Relaxed structures: SnGe2Si5

In SnGe2Si5, a fraction x of the Ge atoms was replaced by C. Every composition used one cell of 8 atoms with 2 of these sites, and the atoms and the lattice relaxed.

SnGe2Si5 (Cm), relaxed in r2SCAN (our DFT code):
{"group": "Cm", "cell": {"a": 13.21, "b": 3.98, "c": 6.912, "beta": 99.91}, "sites": [["Ge", "2a", 0.3724, 0, 0.1176], ["Ge", "2a", 0.3775, 0.5, 0.6316], ["Si", "2a", 0.1255, 0.5, 0.8751], ["Si", "2a", 0.1874, 0, 0.0435], ["Si", "2a", 0.1932, 0.5, 0.5847], ["Si", "2a", 0.4265, 0.5, 0.3089], ["Si", "2a", 0.443, 0, 0.8136], ["Sn", "2a", 0.1245, 0, 0.3748]]}

SnGe2Si5 (Cm), relaxed in PBEsol (our DFT code):
{"group": "Cm", "cell": {"a": 13.184, "b": 3.973, "c": 6.897, "beta": 99.91}, "sites": [["Ge", "2a", 0.3725, 0, 0.1173], ["Ge", "2a", 0.3777, 0.5, 0.6318], ["Si", "2a", 0.1253, 0.5, 0.8754], ["Si", "2a", 0.1874, 0, 0.0433], ["Si", "2a", 0.1931, 0.5, 0.585], ["Si", "2a", 0.4264, 0.5, 0.3089], ["Si", "2a", 0.4431, 0, 0.8136], ["Sn", "2a", 0.1245, 0, 0.3747]]}

SnGe2Si5 (Cm), relaxed in LDA (CP2K):
{"group": "Cm", "cell": {"a": 13.045, "b": 3.933, "c": 6.821, "beta": 99.95}, "sites": [["Ge", "2a", 0.3726, 0, 0.1179], ["Ge", "2a", 0.3774, 0.5, 0.6314], ["Si", "2a", 0.1253, 0.5, 0.8752], ["Si", "2a", 0.1875, 0, 0.0446], ["Si", "2a", 0.1928, 0.5, 0.5833], ["Si", "2a", 0.4271, 0.5, 0.3091], ["Si", "2a", 0.4427, 0, 0.8135], ["Sn", "2a", 0.1246, 0, 0.375]]}

SnGeCSi5 (Cm), relaxed in PBEsol (our DFT code):
{"group": "Cm", "cell": {"a": 12.564, "b": 3.721, "c": 6.549, "beta": 99.78}, "sites": [["C", "2a", 0.1207, 0, 0.367], ["Ge", "2a", 0.1287, 0.5, 0.8757], ["Si", "2a", 0.0706, 0.5, 0.2304], ["Si", "2a", 0.0797, 0, 0.641], ["Si", "2a", 0.2742, 0, 0.4083], ["Si", "2a", 0.3216, 0.5, 0.9615], ["Si", "2a", 0.3793, 0, 0.1525], ["Sn", "2a", 0.3752, 0.5, 0.6135]]}

SnGeCSi5 (Cm), relaxed in LDA (CP2K):
{"group": "Cm", "cell": {"a": 12.427, "b": 3.697, "c": 6.484, "beta": 99.86}, "sites": [["C", "2a", 0.3783, 0.5, 0.6304], ["Ge", "2a", 0.3711, 0, 0.1248], ["Si", "2a", 0.1215, 0.5, 0.8493], ["Si", "2a", 0.1782, 0, 0.0405], ["Si", "2a", 0.2242, 0.5, 0.5896], ["Si", "2a", 0.4213, 0.5, 0.3572], ["Si", "2a", 0.4297, 0, 0.7709], ["Sn", "2a", 0.1257, 0, 0.3873]]}

SnC2Si5 (Cm), unstable to distortion according to a learned potential, relaxed in r2SCAN (our DFT code):
{"group": "Cm", "cell": {"a": 15.137, "b": 3.036, "c": 5.326, "beta": 95.81}, "sites": [["C", "2a", 0.1246, 0.5, 0.1371], ["C", "2a", 0.1251, 0, 0.6463], ["Si", "2a", 0.0778, 0.5, 0.7936], ["Si", "2a", 0.0899, 0, 0.3018], ["Si", "2a", 0.248, 0.5, 0.1018], ["Si", "2a", 0.2521, 0, 0.7471], ["Si", "2a", 0.4161, 0, 0.7396], ["Sn", "2a", 0.4163, 0.5, 0.2827]]}

SnC2Si5 (Cm), unstable to distortion according to a learned potential, relaxed in PBEsol (our DFT code):
{"group": "Cm", "cell": {"a": 15.167, "b": 3.014, "c": 5.285, "beta": 95.65}, "sites": [["C", "2a", 0.125, 0.5, 0.1367], ["C", "2a", 0.1252, 0, 0.6461], ["Si", "2a", 0.0776, 0.5, 0.7938], ["Si", "2a", 0.0897, 0, 0.3014], ["Si", "2a", 0.2481, 0.5, 0.1033], ["Si", "2a", 0.2519, 0, 0.738], ["Si", "2a", 0.4162, 0, 0.7496], ["Sn", "2a", 0.4164, 0.5, 0.2811]]}

SnC2Si5 (Cm), unstable to distortion according to a learned potential, relaxed in LDA (CP2K):
{"group": "Cm", "cell": {"a": 15.009, "b": 2.995, "c": 5.247, "beta": 95.73}, "sites": [["C", "2a", 0.1247, 0.5, 0.1375], ["C", "2a", 0.1252, 0, 0.647], ["Si", "2a", 0.0774, 0.5, 0.7944], ["Si", "2a", 0.0894, 0, 0.302], ["Si", "2a", 0.2483, 0.5, 0.1058], ["Si", "2a", 0.252, 0, 0.7423], ["Si", "2a", 0.4161, 0, 0.7429], ["Sn", "2a", 0.4169, 0.5, 0.2781]]}
